Relaxed structures: Be2SnGeAs4

In Be2SnGeAs4, one Ge atom in 4 was replaced by Si or Ga. All runs used one cell of 32 atoms, in which the atoms and the lattice relaxed.

Be2SnGeAs4 (I-4), relaxed in r2SCAN+rVV10:
{"group": "I-4", "cell": {"a": 5.497, "c": 11.021}, "sites": [["As", "8g", 0.2098, 0.7638, 0.8702], ["Be", "2a", 0, 0, 0], ["Be", "2d", 0, 0.5, 0.75], ["Ge", "2c", 0, 0.5, 0.25], ["Sn", "2b", 0, 0, 0.5]]}

Be2SnGeAs4 (I-4), relaxed in HISS:
{"group": "I-4", "cell": {"a": 5.477, "c": 11.017}, "sites": [["As", "8g", 0.2123, 0.7635, 0.8704], ["Be", "2a", 0, 0, 0], ["Be", "2d", 0, 0.5, 0.75], ["Ge", "2c", 0, 0.5, 0.25], ["Sn", "2b", 0, 0, 0.5]]}

Si substituting for Ge in Be2SnGeAs4 (I-4), 1 in 4, relaxed in r2SCAN:
{"group": "I-4", "cell": {"a": 7.787, "c": 22.067}, "sites": [["As", "8g", 0.0261, 0.7431, 0.5584], ["As", "8g", 0.0269, 0.7368, 0.0602], ["As", "8g", 0.0269, 0.2382, 0.8109], ["As", "8g", 0.0269, 0.2363, 0.3098], ["Be", "4e", 0, 0, 0.2491], ["Be", "4f", 0, 0.5, 0.0002], ["Be", "8g", 0.2485, 0.7511, 0.6245], ["Ge", "2a", 0, 0, 0], ["Ge", "2c", 0, 0.5, 0.25], ["Ge", "2d", 0, 0.5, 0.75], ["Si", "2b", 0, 0, 0.5], ["Sn", "8g", 0.2489, 0.7509, 0.3753]]}

Si substituting for Ge in Be2SnGeAs4 (I-4), 1 in 4, relaxed in PBEsol:
{"group": "I-4", "cell": {"a": 7.751, "c": 21.972}, "sites": [["As", "8g", 0.0278, 0.7416, 0.5583], ["As", "8g", 0.0286, 0.2365, 0.8109], ["As", "8g", 0.0287, 0.2345, 0.3098], ["As", "8g", 0.0287, 0.735, 0.0601], ["Be", "4e", 0, 0, 0.249], ["Be", "4f", 0, 0.5, 0.0001], ["Be", "8g", 0.2482, 0.7512, 0.6245], ["Ge", "2a", 0, 0, 0], ["Ge", "2c", 0, 0.5, 0.25], ["Ge", "2d", 0, 0.5, 0.75], ["Si", "2b", 0, 0, 0.5], ["Sn", "8g", 0.2488, 0.7508, 0.3754]]}

Si substituting for Ge in Be2SnGeAs4 (I-4), 1 in 4, relaxed in r2SCAN+rVV10:
{"group": "I-4", "cell": {"a": 7.761, "c": 21.993}, "sites": [["As", "8g", 0.0264, 0.7428, 0.5584], ["As", "8g", 0.0272, 0.238, 0.8108], ["As", "8g", 0.0272, 0.7366, 0.0602], ["As", "8g", 0.0272, 0.2361, 0.3098], ["Be", "4e", 0, 0, 0.2491], ["Be", "4f", 0, 0.5, 0.0001], ["Be", "8g", 0.2484, 0.7511, 0.6245], ["Ge", "2a", 0, 0, 0], ["Ge", "2c", 0, 0.5, 0.25], ["Ge", "2d", 0, 0.5, 0.75], ["Si", "2b", 0, 0, 0.5], ["Sn", "8g", 0.2489, 0.7508, 0.3754]]}

Si substituting for Ge in Be2SnGeAs4 (I-4), 1 in 4, relaxed in HISS:
{"group": "I-4", "cell": {"a": 7.734, "c": 21.985}, "sites": [["As", "8g", 0.0252, 0.7436, 0.5586], ["As", "8g", 0.0257, 0.7377, 0.0602], ["As", "8g", 0.0258, 0.2391, 0.8109], ["As", "8g", 0.0259, 0.2373, 0.3099], ["Be", "4e", 0, 0, 0.2492], ["Be", "4f", 0, 0.5, 0.0001], ["Be", "8g", 0.2486, 0.7511, 0.6245], ["Ge", "2a", 0, 0, 0], ["Ge", "2c", 0, 0.5, 0.25], ["Ge", "2d", 0, 0.5, 0.75], ["Si", "2b", 0, 0, 0.5], ["Sn", "8g", 0.2489, 0.7509, 0.3754]]}

Si substituting for Ge in Be2SnGeAs4 (I-4), 1 in 4, relaxed in HSE06:
{"group": "I-4", "cell": {"a": 7.766, "c": 22.07}, "sites": [["As", "8g", 0.0264, 0.7426, 0.5585], ["As", "8g", 0.027, 0.2378, 0.8109], ["As", "8g", 0.027, 0.7363, 0.0602], ["As", "8g", 0.0271, 0.2359, 0.3099], ["Be", "4e", 0, 0, 0.2491], ["Be", "4f", 0, 0.5, 0.0001], ["Be", "8g", 0.2485, 0.7512, 0.6245], ["Ge", "2a", 0, 0, 0], ["Ge", "2c", 0, 0.5, 0.25], ["Ge", "2d", 0, 0.5, 0.75], ["Si", "2b", 0, 0, 0.5], ["Sn", "8g", 0.2488, 0.7509, 0.3754]]}

Ga substituting for Ge in Be2SnGeAs4 (I-4), 1 in 4, relaxed in r2SCAN:
{"group": "I-4", "cell": {"a": 7.77, "c": 22.238}, "sites": [["As", "8g", 0.0258, 0.2346, 0.8092], ["As", "8g", 0.0264, 0.2376, 0.3109], ["As", "8g", 0.0267, 0.7364, 0.0599], ["As", "8g", 0.0292, 0.7368, 0.56], ["Be", "4e", 0, 0, 0.2514], ["Be", "4f", 0, 0.5, 0.5014], ["Be", "8g", 0.2469, 0.2506, 0.8749], ["Ga", "2b", 0, 0, 0.5], ["Ge", "2a", 0, 0, 0], ["Ge", "2c", 0, 0.5, 0.25], ["Ge", "2d", 0, 0.5, 0.75], ["Sn", "8g", 0.247, 0.2518, 0.624]]}

Ga substituting for Ge in Be2SnGeAs4 (I-4), 1 in 4, relaxed in PBEsol:
{"group": "I-4", "cell": {"a": 7.733, "c": 22.144}, "sites": [["As", "8g", 0.0273, 0.2327, 0.8091], ["As", "8g", 0.0279, 0.236, 0.311], ["As", "8g", 0.0288, 0.7347, 0.0599], ["As", "8g", 0.0315, 0.7355, 0.5597], ["Be", "4e", 0, 0, 0.2516], ["Be", "4f", 0, 0.5, 0.5013], ["Be", "8g", 0.2467, 0.2503, 0.8748], ["Ga", "2b", 0, 0, 0.5], ["Ge", "2a", 0, 0, 0], ["Ge", "2c", 0, 0.5, 0.25], ["Ge", "2d", 0, 0.5, 0.75], ["Sn", "8g", 0.2468, 0.252, 0.6238]]}

Ga substituting for Ge in Be2SnGeAs4 (I-4), 1 in 4, relaxed in r2SCAN+rVV10:
{"group": "I-4", "cell": {"a": 7.743, "c": 22.166}, "sites": [["As", "8g", 0.0261, 0.2343, 0.8092], ["As", "8g", 0.0267, 0.2374, 0.3109], ["As", "8g", 0.0269, 0.7361, 0.0599], ["As", "8g", 0.0295, 0.7366, 0.56], ["Be", "4e", 0, 0, 0.2514], ["Be", "4f", 0, 0.5, 0.5014], ["Be", "8g", 0.2469, 0.2505, 0.8749], ["Ga", "2b", 0, 0, 0.5], ["Ge", "2a", 0, 0, 0], ["Ge", "2c", 0, 0.5, 0.25], ["Ge", "2d", 0, 0.5, 0.75], ["Sn", "8g", 0.2469, 0.2518, 0.6241]]}
